Relaxed structures: Ge2SiN4

One point defect at a time was put into Ge2SiN4: N vacancy (site 3 of 4); Si-on-Ge antisite (4-fold site); O interstitial. The perfect cell has 28 atoms. Its lattice was held, and the atoms relaxed.

A neutral N vacancy (site 3 of 4) in Ge2SiN4 (R3m), 28-atom cell, relaxed in PBEsol (Quantum ESPRESSO):
27
Lattice="-5.7102 0 0 -2.8551 -4.9452 0 0 3.2968 9.3138" pbc="T T T"
Ge -7.144 -4.124 0.596
Ge -4.277 -4.124 0.596
Ge -5.71 -1.641 0.596
N -7.018 -2.542 1.738
N -4.402 -2.542 1.738
N -5.71 0 1.673
N -2.855 0.138 1.738
Ge -2.855 -1.648 2.356
Si -5.71 -3.297 2.922
Si -5.71 0 3.489
N -5.71 -1.731 4.026
N -4.211 0.865 4.026
N -1.499 0.865 4.026
N -2.855 -1.648 4.201
Ge -7.14 -2.471 5.251
Ge -4.28 -2.471 5.251
Ge -2.855 -0.003 5.251
N -2.855 1.648 6.325
N -7.253 -0.891 6.409
N -4.168 -0.891 6.409
N -5.71 1.781 6.409
Ge -5.71 0 7.173
Si -2.855 -1.648 7.514
Si -2.855 1.648 8.1
N -2.855 -0.071 8.684
N -4.344 2.508 8.684
N -1.366 2.508 8.684

A neutral Si-on-Ge antisite (4-fold site) in Ge2SiN4 (R3m), 28-atom cell, relaxed in PBEsol (Quantum ESPRESSO):
28
Lattice="-5.7102 0 0 -2.8551 -4.9452 0 0 3.2968 9.3138" pbc="T T T"
Ge -7.135 -4.119 0.568
Ge -4.285 -4.119 0.568
Ge -5.71 -1.651 0.568
N -7.016 -2.543 1.748
N -4.404 -2.543 1.748
N -5.71 0 1.677
N -2.855 0.141 1.748
Ge -2.855 -1.648 2.343
Si -5.71 -3.297 2.908
Si -5.71 0 3.472
N -5.71 -1.73 4.044
N -4.212 0.865 4.044
N -1.498 0.865 4.044
N -2.855 -1.648 4.221
Ge -7.135 -2.474 5.254
Ge -4.286 -2.474 5.254
Ge -2.855 0.004 5.254
N -2.855 1.648 6.341
N -7.205 -0.863 6.441
N -4.215 -0.863 6.441
N -5.71 1.726 6.441
Si -5.71 0 7.007
Si -2.855 -1.648 7.566
Si -2.855 1.648 8.133
N -2.855 -0.079 8.703
N -4.351 2.512 8.703
N -1.359 2.512 8.703
N -5.71 0 8.781

A neutral O interstitial in Ge2SiN4 (R3m), 28-atom cell, relaxed in PBEsol (Quantum ESPRESSO):
29
Lattice="-5.7102 0 0 -2.8551 -4.9452 0 0 3.2968 9.3138" pbc="T T T"
Ge -7.129 -4.116 0.44
Ge -4.336 -4.108 0.542
Ge -5.725 -1.701 0.542
N -5.734 -0.013 1.297
N -7.033 -2.558 1.766
N -4.432 -2.559 1.802
N -2.877 0.133 1.766
Ge -2.877 -1.662 2.384
O -5.292 0.244 2.508
Si -5.763 -3.328 2.931
Si -5.739 -0.017 3.996
N -5.747 -1.759 4.182
N -2.872 -1.658 4.246
N -1.542 0.848 4.182
N -4.191 0.877 4.295
Ge -7.135 -2.481 5.337
Ge -4.299 -2.482 5.294
Ge -2.861 0.007 5.338
N -2.835 1.66 6.405
N -7.262 -0.896 6.464
N -4.177 -0.905 6.459
N -5.728 1.78 6.459
Ge -5.711 -0.001 7.006
Si -2.885 -1.666 7.596
Si -2.852 1.65 8.127
N -2.876 -0.049 8.655
N -4.335 2.479 8.655
N -1.38 2.5 8.691
N -5.711 -0.001 8.829
